Cubic SrCu3Cr4O12 from first principles

The starting structure is that of SrCu3Sn4O12 (Im-3), with Sn replaced by Cr.

Method
VASP relaxed the atoms and the lattice in PBE+U, with PBE PAW potentials (O, Cr_pv, Cu, Sr_sv), a 520 eV cutoff, Gaussian smearing of 0.05 eV, U = 3.7 eV on Cr d and 4×4×4 k-points along the computed cell's own vectors. r2SCAN was run once at that geometry, with no U, from the same starting spins. Its potential for Cr has the 3p shell in the core. The spins are collinear and spin–orbit coupling is left out, so no moment has an orbital part. An atom's moment is the part within a sphere round it, so the atoms' moments needn't add up to the cell's. In a test, such moments on V to Ni lay typically 0.2 to 0.4 μB from measured ordered moments. In a test, a search of spin orders like the one below ended with antiparallel spins for three in four known antiferromagnets, and with parallel ones for seven in eight ferromagnets.

Computing times, on virtual CPUs of a shared server
Method | k-points | Work | Runs | Total CPU time
PBE+U (VASP) | 4×4×4 | 1 cell of 20 atoms, relaxed | 7 | 86 min
r2SCAN (VASP) | 4×4×4 | 1 cell of 20 atoms, fixed geometry | 1 | 26 min
A total includes any relaxation, mostly from another method's geometry, and further runs for band edges, spin states, other properties or references, whose cells and meshes can differ.

In a metal, r2SCAN tends to overstate moments. The PBE+U formation energy is against the pure elements, each relaxed by the same method but with no U on Cr. It includes the fitted corrections of Wang et al. (2021) that the Materials Project uses: −0.687 eV for each O and −1.999 eV for each Cr. In a test on known compounds, such values lay typically 0.05 eV per atom from measured enthalpies, and over 0.18 in one case of ten. It doesn't show whether the crystal is stable against other compounds.

Results
Property | Method and value
Net spin moment of the 20-atom cell | PBE+U gives 5.00 μB, r2SCAN gives 5.00 μB
Formation energy | PBE+U gives −1.876 eV/atom
Volume | PBE+U gives 10.22 Å³ per atom

In PBE+U the state given has antiparallel spins that don't cancel, and no gap or one of under 0.1 eV. Its spins started with sizes of 4 μB on Cr. The crystal was first relaxed from a start with parallel spins, and two other patterns of signs were then tried at that geometry. The lower lay 13 meV per atom of Cr below the first state, so it was relaxed in its turn and is the one given. The first had parallel spins, with a net moment of 11.00 μB for this cell. An order that wasn't tried may lie lower. The relaxation kept the symmetry of the atoms and their starting spins. Any distortions of under 0.02 Å were then averaged out.

Structure
The crystal is cubic (Im-3). Its 20-atom cell in JSON:
{"lattice_angstrom": [[-3.7112, 3.7112, 3.7112], [3.7112, -3.7112, 3.7112], [3.7112, 3.7112, -3.7112]], "species": ["O", "O", "O", "O", "O", "O", "O", "O", "O", "O", "O", "O", "Cr", "Cr", "Cr", "Cr", "Cu", "Cu", "Cu", "Sr"], "fractional": [[0.314, 0.1415, 0.8275], [0.686, 0.8585, 0.1725], [0.686, 0.5135, 0.8275], [0.4865, 0.1725, 0.314], [0.1725, 0.314, 0.4865], [0.8275, 0.314, 0.1415], [0.8585, 0.1725, 0.686], [0.8275, 0.686, 0.5135], [0.314, 0.4865, 0.1725], [0.5135, 0.8275, 0.686], [0.1725, 0.686, 0.8585], [0.1415, 0.8275, 0.314], [0.5, 0.5, 0.5], [0.5, 0.0, 0.0], [0.0, 0.5, 0.0], [0.0, 0.0, 0.5], [0.0, 0.5, 0.5], [0.5, 0.5, 0.0], [0.5, 0.0, 0.5], [0.0, 0.0, 0.0]]}

Spin moments in μB, in the same order of atoms:
PBE+U: −0.02 −0.02 −0.08 −0.08 −0.02 −0.08 −0.02 −0.02 −0.08 −0.08 −0.08 −0.02 2.74 2.74 2.74 −2.80 0.03 0.03 0.03 0.00
r2SCAN: 0.00 0.00 −0.04 −0.04 0.00 −0.04 0.00 0.00 −0.04 −0.04 −0.04 0.00 2.54 2.54 2.54 −2.60 0.06 0.06 0.06 0.00